Relaxed structures: SnGeO4

Films of SnGeO4 with (100) faces were cut to different thicknesses. Each has the bulk's composition, and bare surfaces. Indices refer to the conventional cell of the ordered crystal (Pmn21). The in-plane lattice was held at the bulk's, and all atoms relaxed.

SnGeO4 (Pmn21), relaxed in PBE (Quantum ESPRESSO):
{"group": "Pmn2_1", "cell": {"a": 3.084, "b": 9.312, "c": 4.617}, "sites": [["Ge", "2a", 0, 0.6141, 0.9985], ["O", "2a", 0, 0.2947, 0.6782], ["O", "2a", 0, 0.4762, 0.3022], ["O", "2a", 0, 0.7617, 0.7135], ["O", "2a", 0, 0.9672, 0.3044], ["Sn", "2a", 0, 0.1368, 0.0031]]}

The (100) surface of SnGeO4 (Pmn21), 4.6 Å film, relaxed in PBE (Quantum ESPRESSO):
18
Lattice="9.3135 0 0 0 4.6164 0 0 0 16.093" pbc="T T F"
O 4.489 2.884 5.55
O 0.154 3.947 6.305
O 2.194 0.915 6.43
O 6.837 1.094 6.412
Sn 8.136 2.579 6.519
Ge 3.491 2.074 6.594
Sn 1.31 0.033 8.046
Ge 6.24 0.589 8.046
O 4.538 1.109 8.046
O 9.1 1.625 8.046
O 2.812 3.096 8.046
O 6.886 3.492 8.046
Ge 3.491 2.074 9.499
Sn 8.136 2.579 9.574
O 2.194 0.915 9.663
O 6.837 1.094 9.681
O 0.154 3.947 9.788
O 4.489 2.884 10.543

The (100) surface of SnGeO4 (Pmn21), 6.2 Å film, relaxed in PBE (Quantum ESPRESSO):
24
Lattice="9.3135 0 0 0 4.6164 0 0 0 17.6395" pbc="T T F"
O 6.623 0.937 5.739
O 4.353 3.393 5.871
O 9.099 3.617 6.132
O 2.023 1.224 6.307
Sn 7.744 2.271 6.718
Ge 5.444 4.555 6.715
Ge 3.338 2.269 6.908
Sn 0.975 4.517 7.474
O 4.533 1.148 7.624
O 6.533 3.526 7.679
O 2.554 3.401 8.012
O 8.967 1.456 8.124
O 0.346 3.764 9.516
O 6.759 1.093 9.628
O 2.78 1.218 9.96
O 4.781 3.456 10.016
Sn 8.339 2.209 10.165
Ge 5.976 4.577 10.732
Ge 3.87 2.246 10.925
Sn 1.569 4.579 10.922
O 7.29 3.533 11.333
O 0.214 1.309 11.507
O 4.96 1.085 11.768
O 2.691 3.246 11.9

The (100) surface of SnGeO4 (Pmn21), 7.7 Å film, relaxed in PBE (Quantum ESPRESSO):
30
Lattice="9.3135 0 0 0 4.6164 0 0 0 19.186" pbc="T T F"
O 0.103 3.714 6.221
O 2.403 1.116 6.309
O 6.61 0.882 6.46
Sn 7.988 2.341 6.53
O 4.841 3.534 6.515
Ge 3.63 2.278 6.84
Sn 1.242 0.035 7.861
O 9.084 1.453 7.988
Ge 5.758 4.576 8.031
O 2.667 3.156 8.13
O 7.119 3.308 8.071
O 4.428 1.317 8.174
O 6.633 0.815 9.593
O 2.151 0.975 9.593
Ge 3.526 2.272 9.593
Sn 8.126 2.322 9.593
O 4.894 3.655 9.593
O 0.292 3.789 9.593
O 4.428 1.317 11.012
O 2.667 3.156 11.056
O 7.119 3.308 11.115
O 9.084 1.453 11.198
Ge 5.758 4.576 11.155
Sn 1.242 0.035 11.325
Ge 3.63 2.278 12.346
O 6.61 0.882 12.726
Sn 7.988 2.341 12.656
O 4.841 3.534 12.671
O 2.403 1.116 12.877
O 0.103 3.714 12.965

The (100) surface of SnGeO4 (Pmn21), 9.3 Å film, relaxed in PBE (Quantum ESPRESSO):
36
Lattice="9.3135 0 0 0 4.6164 0 0 0 20.7325" pbc="T T F"
O 0.106 3.702 6.194
O 2.408 1.156 6.324
O 6.625 0.875 6.43
O 4.82 3.548 6.536
Sn 8.007 2.332 6.583
Ge 3.619 2.297 6.956
Sn 1.25 0.041 7.762
Ge 5.752 4.579 7.915
O 9.073 1.438 8.034
O 7.093 3.29 8.091
O 4.452 1.313 8.219
O 2.67 3.187 8.207
O 6.636 0.804 9.53
O 2.171 0.99 9.522
O 0.265 3.769 9.47
O 4.891 3.639 9.583
Sn 8.091 2.322 9.692
Ge 3.551 2.265 9.791
Ge 5.763 4.573 10.941
Sn 1.223 0.014 11.041
O 4.422 1.33 11.15
O 2.678 3.112 11.202
O 7.143 3.298 11.21
O 9.048 1.461 11.263
O 6.643 0.878 12.525
O 4.861 3.622 12.513
O 2.221 0.982 12.642
O 0.241 3.746 12.699
Ge 3.561 2.271 12.818
Sn 8.063 2.35 12.971
Ge 5.695 4.605 13.777
Sn 1.307 0.024 14.149
O 4.494 1.24 14.197
O 2.689 3.184 14.302
O 6.905 3.465 14.409
O 9.207 1.394 14.538
